Relaxed structures: SiWO5

In SiWO5, one Si atom in 4 was replaced by Fe or Bi. All runs used one cell of 28 atoms, in which the atoms and the lattice relaxed.

Fe substituting for Si in SiWO5 (C2/c), 1 in 4, spin-polarized, relaxed in r2SCAN:
28
Lattice="7.5743 0 0.0424 -0.1533 -3.6369 -6.4148 -0.1533 3.6369 -6.4148" pbc="T T T"
O 1.253 0.037 -11.837
O 6.163 0.443 -11.265
Si 2.47 0.855 -11.177
O 3.606 -0.127 -10.545
W 5.281 -0.076 -9.683
O 1.5 -1.765 -9.216
O 5.034 1.749 -9.2
O 6.996 0.089 -8.782
Fe 0.755 -0.613 -8.013
O 4.542 -0.569 -7.992
Si 4.542 2.727 -7.992
O 2.088 0.089 -7.202
O 0.01 -1.765 -6.81
O 4.05 1.749 -6.784
W 7.363 -3.56 -6.416
W 3.804 -0.076 -6.301
O 7.147 1.837 -5.972
O 3.381 -1.871 -5.895
O 5.479 -0.127 -5.439
Si 6.615 0.855 -4.807
O 2.922 0.443 -4.719
O 0.257 0.037 -4.19
O 5.857 1.766 -3.674
O 2.09 -1.8 -3.597
W 1.875 0.077 -3.153
O 3.482 -0.004 -2.126
O 0.908 -0.397 -1.598
O 5.909 -0.004 -1.029

Fe substituting for Si in SiWO5 (C2/c), 1 in 4, spin-polarized, relaxed in PBEsol:
28
Lattice="7.5449 0 0.0573 -0.1652 -3.706 -6.4488 -0.1652 3.706 -6.4488" pbc="T T T"
O 1.241 0.094 -11.922
O 6.129 0.445 -11.304
Si 2.449 0.919 -11.232
O 3.563 -0.076 -10.568
W 5.251 -0.07 -9.716
O 1.518 -1.826 -9.237
O 5.051 1.756 -9.215
O 6.978 0.001 -8.837
Fe 0.737 -0.716 -8.054
O 4.509 -0.555 -8.025
Si 4.509 2.741 -8.025
O 2.04 0.001 -7.213
O -0.045 -1.826 -6.871
O 3.967 1.756 -6.835
W 7.323 -3.632 -6.43
W 3.768 -0.07 -6.334
O 7.141 1.912 -5.967
O 3.406 -1.875 -5.899
O 5.455 -0.076 -5.482
Si 6.569 0.919 -4.818
O 2.89 0.445 -4.746
O 0.232 0.094 -4.186
O 5.777 1.831 -3.703
O 2.042 -1.794 -3.635
W 1.861 0.074 -3.171
O 3.479 -0.047 -2.163
O 0.902 -0.38 -1.605
O 5.87 -0.047 -0.99

Fe substituting for Si in SiWO5 (C2/c), 1 in 4, spin-polarized, relaxed in HSE06:
28
Lattice="7.4807 0 0.0717 -0.1761 -3.7589 -6.4423 -0.1761 3.7589 -6.4423" pbc="T T T"
O 1.227 0.136 -11.938
O 6.052 0.441 -11.276
O 3.498 -0.01 -10.541
W 5.174 -0.062 -9.707
O 1.52 -1.918 -9.196
O 5.022 1.75 -9.179
O 6.918 -0.01 -8.835
Fe 0.715 -0.738 -8.044
O 4.455 -0.546 -8.008
Si 4.455 2.731 -8.008
O 1.992 -0.01 -7.181
O -0.09 -1.918 -6.892
O 3.889 1.75 -6.837
W 7.251 -3.69 -6.417
W 3.737 -0.062 -6.309
O 3.389 -1.864 -5.882
O 7.106 1.969 -5.904
O 5.413 -0.01 -5.475
Si 2.577 -2.779 -4.792
Si 6.51 0.98 -4.782
O 2.858 0.441 -4.74
O 0.203 0.136 -4.149
O 1.98 -1.79 -3.67
O 5.698 1.895 -3.691
W 1.836 0.068 -3.157
O 3.456 -0.116 -2.18
O 0.891 -0.419 -1.602
O 5.807 -0.116 -0.951

Bi substituting for Si in SiWO5 (C2/c), 1 in 4, spin-polarized, relaxed in r2SCAN:
28
Lattice="7.7747 0 0.0669 -0.1763 -3.5157 -6.2946 -0.1763 3.5157 -6.2946" pbc="T T T"
O 1.055 0.012 -11.597
O 6.04 0.313 -11.287
Si 2.37 0.685 -10.95
O 3.557 -0.342 -10.449
W 5.225 -0.174 -9.56
O 1.898 1.53 -9.64
O 4.629 1.612 -9.149
O 1.577 -1.652 -8.932
O 6.754 0.621 -8.889
Bi 0.751 0.553 -7.86
O 4.639 -0.729 -7.826
Si 4.639 2.573 -7.826
O -0.074 -1.652 -6.788
O 2.524 0.621 -6.764
O 4.648 1.612 -6.504
W 7.425 -3.327 -6.37
W 4.053 -0.174 -6.093
O 7.38 1.53 -6.013
O 3.31 -1.865 -5.742
O 5.721 -0.342 -5.204
Si 6.908 0.685 -4.703
O 3.237 0.313 -4.366
O 0.448 0.012 -4.122
O 6.144 1.651 -3.617
W 2.029 0.189 -2.988
O 3.476 -0.06 -1.743
O 0.928 -0.62 -1.565
O 6.154 -0.06 -1.32

Bi substituting for Si in SiWO5 (C2/c), 1 in 4, spin-polarized, relaxed in PBEsol:
28
Lattice="7.7957 0 0.0668 -0.1767 -3.5117 -6.2968 -0.1767 3.5117 -6.2968" pbc="T T T"
O 1.054 0.007 -11.593
O 6.073 0.301 -11.275
Si 2.377 0.685 -10.951
O 3.571 -0.343 -10.448
W 5.245 -0.175 -9.562
O 1.904 1.542 -9.641
O 4.637 1.621 -9.165
O 1.57 -1.65 -8.937
O 6.742 0.65 -8.855
Bi 0.754 0.483 -7.863
O 4.651 -0.724 -7.829
Si 4.651 2.577 -7.829
O -0.063 -1.65 -6.788
O 2.561 0.65 -6.803
O 4.665 1.621 -6.493
W 7.455 -3.34 -6.372
W 4.058 -0.175 -6.096
O 7.398 1.542 -6.018
O 3.314 -1.868 -5.762
O 5.732 -0.343 -5.21
Si 6.926 0.685 -4.708
O 3.23 0.301 -4.383
O 0.453 0.007 -4.132
O 6.165 1.643 -3.599
W 2.025 0.171 -2.989
O 3.484 -0.047 -1.753
O 0.93 -0.613 -1.566
O 6.173 -0.047 -1.311
